Relaxed structures: Cu2ZnSnSe4

Biaxial strain was applied to Cu2ZnSnSe4 in the (001) plane. Positive strain is tensile. The atoms and the rest of the lattice relaxed, so that the only stress is the imposed one.

Cu2ZnSnSe4 (I-4), relaxed in r2SCAN+D3(BJ)-ATM:
{"group": "I-4", "cell": {"a": 5.674, "c": 11.334}, "sites": [["Cu", "2a", 0, 0, 0], ["Cu", "2d", 0, 0.5, 0.75], ["Se", "8g", 0.2329, 0.2593, 0.88], ["Sn", "2c", 0, 0.5, 0.25], ["Zn", "2b", 0, 0, 0.5]]}

Cu2ZnSnSe4 (I-4), -2% biaxial strain in the (001) plane, relaxed in r2SCAN:
{"group": "I-4", "cell": {"a": 5.585, "c": 11.66}, "sites": [["Cu", "2a", 0, 0, 0], ["Cu", "2d", 0, 0.5, 0.75], ["Se", "8g", 0.232, 0.2596, 0.8797], ["Sn", "2c", 0, 0.5, 0.25], ["Zn", "2b", 0, 0, 0.5]]}

Cu2ZnSnSe4 (I-4), -2% biaxial strain in the (001) plane, relaxed in PBEsol:
{"group": "I-4", "cell": {"a": 5.545, "c": 11.604}, "sites": [["Cu", "2a", 0, 0, 0], ["Cu", "2d", 0, 0.5, 0.75], ["Se", "8g", 0.2282, 0.2613, 0.8804], ["Sn", "2c", 0, 0.5, 0.25], ["Zn", "2b", 0, 0, 0.5]]}

Cu2ZnSnSe4 (I-4), -1% biaxial strain in the (001) plane, relaxed in r2SCAN:
{"group": "I-4", "cell": {"a": 5.642, "c": 11.521}, "sites": [["Cu", "2a", 0, 0, 0], ["Cu", "2d", 0, 0.5, 0.75], ["Se", "8g", 0.2326, 0.2594, 0.8798], ["Sn", "2c", 0, 0.5, 0.25], ["Zn", "2b", 0, 0, 0.5]]}

Cu2ZnSnSe4 (I-4), -1% biaxial strain in the (001) plane, relaxed in PBEsol:
{"group": "I-4", "cell": {"a": 5.602, "c": 11.461}, "sites": [["Cu", "2a", 0, 0, 0], ["Cu", "2d", 0, 0.5, 0.75], ["Se", "8g", 0.2287, 0.261, 0.8806], ["Sn", "2c", 0, 0.5, 0.25], ["Zn", "2b", 0, 0, 0.5]]}

Cu2ZnSnSe4 (I-4), +1% biaxial strain in the (001) plane, relaxed in r2SCAN:
{"group": "I-4", "cell": {"a": 5.756, "c": 11.242}, "sites": [["Cu", "2a", 0, 0, 0], ["Cu", "2d", 0, 0.5, 0.75], ["Se", "8g", 0.2338, 0.2588, 0.8801], ["Sn", "2c", 0, 0.5, 0.25], ["Zn", "2b", 0, 0, 0.5]]}

Cu2ZnSnSe4 (I-4), +1% biaxial strain in the (001) plane, relaxed in PBEsol:
{"group": "I-4", "cell": {"a": 5.715, "c": 11.172}, "sites": [["Cu", "2a", 0, 0, 0], ["Cu", "2d", 0, 0.5, 0.75], ["Se", "8g", 0.2297, 0.2605, 0.8809], ["Sn", "2c", 0, 0.5, 0.25], ["Zn", "2b", 0, 0, 0.5]]}

Cu2ZnSnSe4 (I-4), +2% biaxial strain in the (001) plane, relaxed in r2SCAN:
{"group": "I-4", "cell": {"a": 5.813, "c": 11.1}, "sites": [["Cu", "2a", 0, 0, 0], ["Cu", "2d", 0, 0.5, 0.75], ["Se", "8g", 0.2344, 0.2585, 0.8802], ["Sn", "2c", 0, 0.5, 0.25], ["Zn", "2b", 0, 0, 0.5]]}

Cu2ZnSnSe4 (I-4), +2% biaxial strain in the (001) plane, relaxed in PBEsol:
{"group": "I-4", "cell": {"a": 5.772, "c": 11.026}, "sites": [["Cu", "2a", 0, 0, 0], ["Cu", "2d", 0, 0.5, 0.75], ["Se", "8g", 0.2302, 0.2602, 0.881], ["Sn", "2c", 0, 0.5, 0.25], ["Zn", "2b", 0, 0, 0.5]]}

Cu2ZnSnSe4 (I-4), +2% biaxial strain in the (001) plane, relaxed in r2SCAN+D3(BJ)-ATM:
{"group": "I-4", "cell": {"a": 5.787, "c": 11.047}, "sites": [["Cu", "2a", 0, 0, 0], ["Cu", "2d", 0, 0.5, 0.75], ["Se", "8g", 0.2341, 0.2587, 0.8803], ["Sn", "2c", 0, 0.5, 0.25], ["Zn", "2b", 0, 0, 0.5]]}

Cu2ZnSnSe4 (I-4), +2% biaxial strain in the (001) plane, other dimensions held, relaxed in r2SCAN:
{"group": "I-4", "cell": {"a": 5.813, "c": 11.384}, "sites": [["Cu", "2a", 0, 0, 0], ["Cu", "2d", 0, 0.5, 0.75], ["Se", "8g", 0.2347, 0.2581, 0.8798], ["Sn", "2c", 0, 0.5, 0.25], ["Zn", "2b", 0, 0, 0.5]]}

Cu2ZnSnSe4 (I-4), +2% biaxial strain in the (001) plane, other dimensions held, relaxed in PBEsol:
{"group": "I-4", "cell": {"a": 5.772, "c": 11.317}, "sites": [["Cu", "2a", 0, 0, 0], ["Cu", "2d", 0, 0.5, 0.75], ["Se", "8g", 0.2302, 0.2598, 0.8806], ["Sn", "2c", 0, 0.5, 0.25], ["Zn", "2b", 0, 0, 0.5]]}
